Relaxed structures: NbMo2Al9

In NbMo2Al9, every Nb atom was replaced by Ti or W. Each began in the structure of NbMo2Al9, and the atoms and the lattice relaxed within its symmetry.

NbMo2Al9 (Fmmm), relaxed in vdW-DF2 (VASP):
{"group": "Fmmm", "cell": {"a": 5.453, "b": 8.575, "c": 16.413}, "sites": [["Al", "4b", 0, 0, 0.5], ["Al", "8f", 0.25, 0.25, 0.25], ["Al", "8i", 0, 0, 0.1703], ["Al", "16j", 0.25, 0.25, 0.0837], ["Mo", "8i", 0, 0, 0.3392], ["Nb", "4a", 0, 0, 0]]}

NbMo2Al9 (Fmmm), relaxed in rev-vdW-DF2 (VASP):
{"group": "Fmmm", "cell": {"a": 5.382, "b": 8.438, "c": 16.196}, "sites": [["Al", "4a", 0, 0, 0], ["Al", "8f", 0.25, 0.25, 0.25], ["Al", "8i", 0, 0, 0.3297], ["Al", "16j", 0.25, 0.25, 0.0838], ["Mo", "8i", 0, 0, 0.1609], ["Nb", "4b", 0, 0, 0.5]]}

NbMo2Al9 (Fmmm), relaxed in SCAN (VASP):
{"group": "Fmmm", "cell": {"a": 5.353, "b": 8.404, "c": 16.109}, "sites": [["Al", "4a", 0, 0, 0], ["Al", "8f", 0.25, 0.25, 0.25], ["Al", "8i", 0, 0, 0.3296], ["Al", "16j", 0.25, 0.25, 0.0841], ["Mo", "8i", 0, 0, 0.1612], ["Nb", "4b", 0, 0, 0.5]]}

NbMo2Al9 (Fmmm), relaxed in HISS (our DFT code):
{"group": "Fmmm", "cell": {"a": 5.337, "b": 8.393, "c": 16.045}, "sites": [["Al", "4a", 0, 0, 0], ["Al", "8f", 0.25, 0.25, 0.25], ["Al", "8i", 0, 0, 0.3303], ["Al", "16j", 0.25, 0.25, 0.0841], ["Mo", "8i", 0, 0, 0.1619], ["Nb", "4b", 0, 0, 0.5]]}

NbMo2Al9 (Fmmm), relaxed in WC (SIESTA):
{"group": "Fmmm", "cell": {"a": 5.373, "b": 8.414, "c": 16.156}, "sites": [["Al", "4b", 0, 0, 0.5], ["Al", "8f", 0.25, 0.25, 0.25], ["Al", "8i", 0, 0, 0.1702], ["Al", "16j", 0.25, 0.25, 0.0838], ["Mo", "8i", 0, 0, 0.3387], ["Nb", "4a", 0, 0, 0]]}

TiMo2Al9 (Fmmm), relaxed in PBEsol (our DFT code):
{"group": "Fmmm", "cell": {"a": 5.346, "b": 8.371, "c": 16.066}, "sites": [["Al", "4a", 0, 0, 0], ["Al", "8f", 0.25, 0.25, 0.25], ["Al", "8i", 0, 0, 0.3346], ["Al", "16j", 0.25, 0.25, 0.0831], ["Mo", "8i", 0, 0, 0.1696], ["Ti", "4b", 0, 0, 0.5]]}

TiMo2Al9 (Fmmm), relaxed in vdW-DF2 (VASP):
{"group": "Fmmm", "cell": {"a": 5.434, "b": 8.544, "c": 16.34}, "sites": [["Al", "4a", 0, 0, 0], ["Al", "8f", 0.25, 0.25, 0.25], ["Al", "8i", 0, 0, 0.3352], ["Al", "16j", 0.25, 0.25, 0.0828], ["Mo", "8i", 0, 0, 0.1701], ["Ti", "4b", 0, 0, 0.5]]}

TiMo2Al9 (Fmmm), relaxed in HSE06 (our DFT code):
{"group": "Fmmm", "cell": {"a": 5.341, "b": 8.383, "c": 16.086}, "sites": [["Al", "4b", 0, 0, 0.5], ["Al", "8f", 0.25, 0.25, 0.25], ["Al", "8i", 0, 0, 0.1648], ["Al", "16j", 0.25, 0.25, 0.0831], ["Mo", "8i", 0, 0, 0.3285], ["Ti", "4a", 0, 0, 0]]}

TiMo2Al9 (Fmmm), relaxed in HISS (our DFT code):
{"group": "Fmmm", "cell": {"a": 5.324, "b": 8.35, "c": 16.034}, "sites": [["Al", "4a", 0, 0, 0], ["Al", "8f", 0.25, 0.25, 0.25], ["Al", "8i", 0, 0, 0.3354], ["Al", "16j", 0.25, 0.25, 0.0831], ["Mo", "8i", 0, 0, 0.1718], ["Ti", "4b", 0, 0, 0.5]]}

Mo2WAl9 (Fmmm), unstable to distortion according to a learned potential, relaxed in PBEsol (our DFT code):
{"group": "Fmmm", "cell": {"a": 5.316, "b": 8.29, "c": 16.218}, "sites": [["Al", "4a", 0, 0, 0], ["Al", "8f", 0.25, 0.25, 0.25], ["Al", "8i", 0, 0, 0.3276], ["Al", "16j", 0.25, 0.25, 0.0834], ["Mo", "8i", 0, 0, 0.1553], ["W", "4b", 0, 0, 0.5]]}

Mo2WAl9 (Fmmm), unstable to distortion according to a learned potential, relaxed in vdW-DF2 (VASP):
{"group": "Fmmm", "cell": {"a": 5.401, "b": 8.462, "c": 16.564}, "sites": [["Al", "4a", 0, 0, 0], ["Al", "8f", 0.25, 0.25, 0.25], ["Al", "8i", 0, 0, 0.3272], ["Al", "16j", 0.25, 0.25, 0.0833], ["Mo", "8i", 0, 0, 0.1545], ["W", "4b", 0, 0, 0.5]]}

Mo2WAl9 (Fmmm), unstable to distortion according to a learned potential, relaxed in rev-vdW-DF2 (VASP):
{"group": "Fmmm", "cell": {"a": 5.337, "b": 8.328, "c": 16.305}, "sites": [["Al", "4b", 0, 0, 0.5], ["Al", "8f", 0.25, 0.25, 0.25], ["Al", "8i", 0, 0, 0.1725], ["Al", "16j", 0.25, 0.25, 0.0833], ["Mo", "8i", 0, 0, 0.3451], ["W", "4a", 0, 0, 0]]}

Mo2WAl9 (Fmmm), unstable to distortion according to a learned potential, relaxed in SCAN (VASP):
{"group": "Fmmm", "cell": {"a": 5.3, "b": 8.274, "c": 16.214}, "sites": [["Al", "4b", 0, 0, 0.5], ["Al", "8f", 0.25, 0.25, 0.25], ["Al", "8i", 0, 0, 0.1723], ["Al", "16j", 0.25, 0.25, 0.0834], ["Mo", "8i", 0, 0, 0.3453], ["W", "4a", 0, 0, 0]]}

Mo2WAl9 (Fmmm), unstable to distortion according to a learned potential, relaxed in HSE06 (our DFT code):
{"group": "Fmmm", "cell": {"a": 5.303, "b": 8.29, "c": 16.294}, "sites": [["Al", "4a", 0, 0, 0], ["Al", "8f", 0.25, 0.25, 0.25], ["Al", "8i", 0, 0, 0.3272], ["Al", "16j", 0.25, 0.25, 0.0834], ["Mo", "8i", 0, 0, 0.1533], ["W", "4b", 0, 0, 0.5]]}

Mo2WAl9 (Fmmm), unstable to distortion according to a learned potential, relaxed in HISS (our DFT code):
{"group": "Fmmm", "cell": {"a": 5.285, "b": 8.262, "c": 16.235}, "sites": [["Al", "4a", 0, 0, 0], ["Al", "8f", 0.25, 0.25, 0.25], ["Al", "8i", 0, 0, 0.3272], ["Al", "16j", 0.25, 0.25, 0.0835], ["Mo", "8i", 0, 0, 0.1533], ["W", "4b", 0, 0, 0.5]]}

Mo2WAl9 (Fmmm), unstable to distortion according to a learned potential, relaxed in WC (SIESTA):
{"group": "Fmmm", "cell": {"a": 5.336, "b": 8.303, "c": 16.248}, "sites": [["Al", "4a", 0, 0, 0], ["Al", "8f", 0.25, 0.25, 0.25], ["Al", "8i", 0, 0, 0.3277], ["Al", "16j", 0.25, 0.25, 0.0833], ["Mo", "8i", 0, 0, 0.1558], ["W", "4b", 0, 0, 0.5]]}
